Crystal record: Mg3ZnSi3GeN8 (P1)

Mg3ZnSi3GeN8 was built from ZnGeN2 (Pna21) by replacing 75% of the Zn by Mg in an ordered pattern, then replacing 75% of the Ge by Si in an ordered pattern.

Structure relaxed by r2SCAN in the program VASP. Also run on that structure: the hybrid HSE06@PBE (GPAW).

Computing times, on virtual CPUs of a shared server
Method | k-points | One run
r2SCAN (VASP) | 5×4×5 | not given
r2SCAN (GPAW) | 5×4×5 | 12 min on 8 CPUs
GLLB-SC (GPAW) | 5×4×5 | 3.4 min on 6 CPUs
HSE06@PBE (GPAW) | 3×2×3 | 3.3 min on 4 CPUs
One run is the wall time to compute the 16-atom cell from scratch, at fixed geometry with those k-points, plus any analysis of its bands, orbitals and charges, which differs between methods.

The HSE06@PBE k-mesh misses a band edge, which was reached by a step of 0.22 eV along the r2SCAN bands.

Triclinic, P1 (No. 1), with a = 5.041 Å, b = 5.317 Å, c = 6.435 Å, α = 89.9°, β = 90.0°, γ = 90.0°
N (0.592, 0.610, 0.156), (0.098, 0.407, 0.846), (0.093, 0.885, 0.642), (0.592, 0.109, 0.345), (0.656, 0.545, 0.596), (0.632, 0.055, 0.903), (0.153, 0.942, 0.108), (0.155, 0.446, 0.405)
Mg (0.009, 0.584, 0.125), (0.508, 0.911, 0.621), (0.007, 0.087, 0.377)
Zn (0.503, 0.420, 0.877)
Ge (0.999, 0.072, 0.874)
Si (0.497, 0.929, 0.128), (0.500, 0.426, 0.375), (0.001, 0.570, 0.622)

Band gap (eV): r2SCAN gives 4.04, HSE06@PBE gives 4.92
Formation energy (eV/atom): r2SCAN gives −1.153
Volume per atom (Å³): r2SCAN gives 10.78
Harmonic-mean electron mass (m_e): r2SCAN gives 0.331

In r2SCAN the gap is indirect; the valence edge is mainly N p. Local-orbital PBE in the program CP2K has no result, as it failed a test of convergence.

At 0 K, the machine-learned potential MACE-MPA-0 finds no imaginary vibration in a supercell of 64 atoms. Its r2SCAN energy of mixing from Mg3ZnGe4N8 and Mg3ZnSi4N8 in the P1 structure is +6 meV/atom.